W2Co8NiGa (P3m1)

W2Co8NiGa was built from Nb2Co8NiAl (P3m1; itself made from NbCo4Al by substitution) by replacing Al by Ga, then replacing Nb by W.

Method
PBEsol: plane-wave DFT (VASP), gave the structure
MACE-MPA-0: machine-learned potential, relaxed for itself
r2SCAN: meta-GGA DFT (GPAW), at the PBEsol geometry
TM: meta-GGA DFT (VASP), at the PBEsol geometry

Computing times, on virtual CPUs of a shared Intel Xeon server
Method | k-points | One run
PBEsol (VASP) | 7×7×4 | not given
r2SCAN (GPAW) | 7×7×4 | 15 min on 8 CPUs
TM (VASP) | 7×7×4 | not given
MACE-MPA-0 | n/a | under 1 s on 1 CPU
PBEsol+DMFT (w2dynamics) | 10×10×6 | not given
One run is the wall time to compute the 12-atom cell from scratch, at fixed geometry with those k-points, plus any analysis of its bands, orbitals and charges, which differs between methods. DMFT's k-points and times are for primitive cells, which can have fewer atoms, and one run covers its bands and all the iterations of its loop.

TM is Tao and Mo's meta-GGA, which comes from an expansion of the density matrix. The density of states is a broadened average over interpolated bands, and can be 20% or more from the value at the Fermi level itself. The spins were started parallel, and another order may lie lower.

Structure
The crystal is trigonal (P3m1). Its primitive cell in POSCAR format:
W2Co8NiGa
1.0
4.6026 0 0
-2.3013 3.986 0
0 0 7.3963
Ga Co Ni W
1 8 1 2
Direct
0.6667 0.3333 0.548
0.3333 0.6667 0.5012
0.3333 0.6667 0
0.9939 0.497 0.2485
0.503 0.497 0.2485
0.503 0.0061 0.2485
0.6745 0.8373 0.7524
0.1627 0.8373 0.7524
0.1627 0.3255 0.7524
0 0 0.4385
0.6667 0.3333 0.9204
0 0 0.0891

Properties
Property | Method and value
Formation energy (eV/atom) | PBEsol gives 0.014, MACE-MPA-0 gives 0.043
Spin moment per atom (μB) | PBEsol gives 0.29, r2SCAN gives 1.05, TM gives 0.79
Volume per atom (Å³) | PBEsol gives 11.31, MACE-MPA-0 gives 11.84
Bulk modulus (GPa) | MACE-MPA-0 gives 212
Density of states within 0.4 eV of E_F (states/eV per atom) | PBEsol gives 1.36, r2SCAN gives 0.90, TM gives 1.22

It has no band gap in PBEsol, and the states at the Fermi level are mainly Co d. Dynamical mean-field theory (PBEsol+DMFT in w2dynamics; U = 7.3 eV and J = 0.88 eV on Co d; U = 8.5 eV and J = 0.93 eV on Ni d) describes the paramagnet at 600 K. Such results depend on U and J. The paramagnet is a Fermi liquid. It has a mass enhancement of 1.6 and no large unscreened d moment.

Stability
At 0 K, MACE-MPA-0 finds no imaginary vibration in a supercell of 48 atoms.